Relaxed structures: AgHgF6

One point defect at a time was put into AgHgF6: F vacancy (site 2 of 3); F vacancy (site 3 of 3); Hg interstitial. The perfect cell has 32 atoms. Its lattice was held, and the atoms relaxed.

AgHgF6 (P-1), relaxed in PBEsol:
{"group": "P-1", "cell": {"a": 5.755, "b": 5.76, "c": 5.791, "alpha": 61.07, "beta": 61.7, "gamma": 61.53}, "sites": [["Ag", "1a", 0, 0, 0], ["F", "2i", 0.151, 0.7721, 0.7709], ["F", "2i", 0.2707, 0.7084, 0.2191], ["F", "2i", 0.2915, 0.2035, 0.7251], ["Hg", "1h", 0.5, 0.5, 0.5]]}

A neutral F vacancy (site 2 of 3) in AgHgF6 (P-1), 32-atom cell, relaxed in PBEsol:
31
Lattice="-5.7492 3.4844 -4.7284 -0.191 6.6868 4.915 8.5386 4.9983 0.0414" pbc="T T T"
F 1.16 7.936 -3.727
F -5.544 5.213 -3.462
Hg 5.532 6.68 -2.303
Hg 0.118 6.494 -1.758
F -1.851 6.084 -1.717
F 2.043 6.668 -1.362
F -1.171 1.148 -1.16
F 5.172 8.556 -1.168
F 2.406 3.559 -0.978
F 1.182 10.734 -0.962
F 4.565 5.267 -0.893
F -0.512 8.545 -0.862
F 3.99 11.099 -0.785
F -1.571 11.282 -0.797
Ag -3.06 5.131 -0.03
Ag 2.944 4.998 0.18
Ag -0.213 10.093 0.279
F -1.5 4.205 0.726
F -2.747 6.679 1.179
F 1.36 4.705 1.261
F 1.189 8.921 1.342
F 3.66 13.983 1.279
F 3.469 6.402 1.379
F 4.115 9.297 1.437
F -1.721 9.538 1.456
F 0.101 11.587 1.486
Hg 8.332 8.372 2.406
Hg 2.693 8.324 2.612
F 7.948 10.018 3.512
F 1.357 7.141 3.827
Ag 8.27 11.666 4.918

A neutral F vacancy (site 3 of 3) in AgHgF6 (P-1), 32-atom cell, relaxed in PBEsol:
31
Lattice="-5.7492 3.4844 -4.7284 -0.191 6.6868 4.915 8.5386 4.9983 0.0414" pbc="T T T"
F -5.287 5.096 -3.665
F 1.299 8.181 -3.671
F 0.239 5.136 -3.393
F -1.7 7.205 -3.399
Hg -0.073 6.796 -2.315
Hg 2.717 11.795 -2.191
F -1.218 1.292 -1.318
F -0.47 8.386 -1.163
F 1.44 6.285 -1.118
F 5.251 8.618 -1.105
F 2.344 3.486 -0.961
F 4.298 5.5 -0.999
F -3.98 6.279 -1.036
F 1.453 10.609 -0.876
Ag 2.749 5.041 0.134
Ag 5.589 10.054 0.143
Ag -0.199 10.122 0.154
F -1.836 9.634 1.15
F 3.125 6.592 1.242
F 6.762 8.87 1.174
F 1.165 4.648 1.272
F -2.483 6.542 1.253
F 0.843 8.975 1.339
F 3.753 9.601 1.445
F 3.841 13.869 1.477
Hg 2.619 8.385 2.593
Hg 5.462 13.383 2.576
F 4.482 7.778 3.717
F 1.517 7.029 3.785
F 8.025 10.152 3.807
Ag -0.12 6.729 4.866

A neutral Hg interstitial in AgHgF6 (P-1), 32-atom cell, relaxed in PBEsol:
33
Lattice="-5.7492 3.4844 -4.7284 -0.191 6.6868 4.915 8.5386 4.9983 0.0414" pbc="T T T"
Ag 2.659 8.472 -4.604
Hg -2.935 4.931 -3.693
F 1.095 7.903 -3.586
F -5.2 5.222 -3.302
F -1.778 6.779 -3.102
Hg 5.533 6.624 -2.215
Hg 0.028 6.649 -2.106
Hg 2.712 11.877 -2.131
F -3.15 3.636 -1.651
F -0.617 8.714 -1.227
F -3.859 6.249 -1.05
F 1.748 6.387 -1.127
F -1.259 1.238 -0.976
F 4.326 5.111 -0.897
F 1.4 10.553 -0.902
F -1.192 5.482 -0.625
F 2.216 3.334 -0.486
Ag -0.218 10.074 0.081
Ag 5.61 10.012 0.202
Ag 2.843 5.001 0.335
F 3.897 9.498 0.986
F -1.92 9.65 1.045
F 3.486 6.581 1.216
F 1.03 8.578 1.24
F 6.546 8.731 1.341
F 0.094 11.439 1.424
F 3.693 14.016 1.392
F 1.36 4.885 1.586
F 5.692 11.557 1.722
Hg 2.601 8.411 2.467
F 7.906 9.99 3.726
F 4.025 8.203 3.925
F 1.333 7.283 4.056
